Orthorhombic AgCu2Al4 from first principles

This crystal was derived from IrCu2Al4 (Cmmm) by replacing Ir by Ag.

The geometry is from r2SCAN (our DFT code, 500 eV cutoff) under symmetry constraints. Values from PBEsol (our DFT code), the machine-learned potential PET-OMat-S and LDA (GPAW) follow a separate relaxation.

Computing times, on virtual CPUs of a shared AMD EPYC server
Method | k-points | One run
r2SCAN (our DFT code) | 8×8×9 | 49 s on 1 CPU
PBEsol (our DFT code) | 8×8×9 | 31 s on 1 CPU
LDA (GPAW) | 8×8×9 | not given
r2SCAN+SOC (our DFT code) | 8×8×9 | 52 s on 2 CPUs
HSE06 (our DFT code) | 7×7×7 | 59 s on 4 CPUs
PET-OMat-S | n/a | under 1 s on 1 CPU
One run is the wall time to compute the 7-atom cell from scratch, at fixed geometry with those k-points, plus any analysis of its bands, orbitals and charges, which differs between methods.

The density of states is a broadened average over interpolated bands, and can be 20% or more from the value at the Fermi level itself.

Formation energy (eV/atom): r2SCAN gives −0.070, PBEsol gives −0.083, PET-OMat-S gives −0.074, LDA gives −0.103
Volume per atom (Å³): r2SCAN gives 15.17, PBEsol gives 15.09, PET-OMat-S gives 15.60, LDA gives 14.69
Bulk modulus (GPa): PBEsol gives 107, PET-OMat-S gives 94
Density of states at E_F (states/eV per atom): r2SCAN gives 0.26, PBEsol gives 0.30, LDA gives 0.29
Shear modulus (GPa): PBEsol gives 15, PET-OMat-S gives 28
Debye temperature from elasticity (K): PBEsol gives 230, PET-OMat-S gives 309
Highest phonon at Γ (cm⁻¹): PBEsol gives 346, PET-OMat-S gives 324

It has no band gap in r2SCAN. It has none in HSE06 either.

At 0 K, PBEsol finds an imaginary vibration in a supercell of 84 atoms, which may only come from too few k-points, though PBEsol in the program VASP finds no imaginary vibration at the zone centre.

The crystal is orthorhombic, Cmmm (No. 65), with a = 6.115 Å, b = 8.381 Å, c = 4.143 Å. Its sites are Al 4e (1/4, 1/4, 0), 4h (0.282, 0, 1/2); Cu 4j (0, 0.246, 1/2); Ag 2a (0, 0, 0).